BaPbSn2O6 (I4mm)

This crystal was derived from PbTiO3 (P4mm) by replacing 50% of the Pb by Ba in an ordered pattern, then replacing Ti by Sn.

Structure relaxed by PBEsol in the program VASP. Also run on that structure: PW91 (GPAW). Relaxed separately: the machine-learned potential MACE-MPA-0.

Computing times, on virtual CPUs of a shared server
Method | k-points | One run
PBEsol (VASP) | 6×6×6 | not given
PW91 (GPAW) | 6×6×6 | 3.4 min on 2 CPUs
MACE-MPA-0 | n/a | under 1 s on 1 CPU
One run is the wall time to compute the 10-atom cell from scratch, at fixed geometry with those k-points, plus any analysis of its bands, orbitals and charges, which differs between methods.

Spin-orbit coupling is left out of the properties listed below, though the crystal holds Pb.

Property | Method and value
Band gap (eV) | PBEsol gives 0.95, PW91 gives 1.06
Formation energy (eV/atom) | PBEsol gives −1.896, MACE-MPA-0 gives −1.936
Volume per atom (Å³) | PBEsol gives 13.98, MACE-MPA-0 gives 14.54
Harmonic-mean electron mass (m_e) | PBEsol gives 0.209

In PBEsol the gap is direct; the valence edge is mainly O p; the conduction edge is mainly Sn s and O s. mBJ in the program VASP has no result, as it failed a test of convergence.

At 0 K, MACE-MPA-0 finds it unstable, with imaginary vibration at the zone centre (down to 60i cm⁻¹).

The crystal is tetragonal (I4mm). Its primitive cell in extended XYZ format, in Å:
10
Lattice="0 4.1172 4.1243 0 -4.1172 4.1243 4.1172 0 -4.1243" pbc="T T T"
O 0 -1.973 6.237
O 0 1.973 6.237
O 2.144 0 2.113
O 1.973 0 6.237
O 2.059 -2.059 0.153
O 2.059 2.059 0.153
Sn 2.059 2.059 2.246
Sn 2.059 -2.059 2.246
Ba 0 0 0.196
Pb 0 0 4.621

Sn has 6 O at 2.03 to 2.09 Å; Pb has 4 O at 2.55 Å.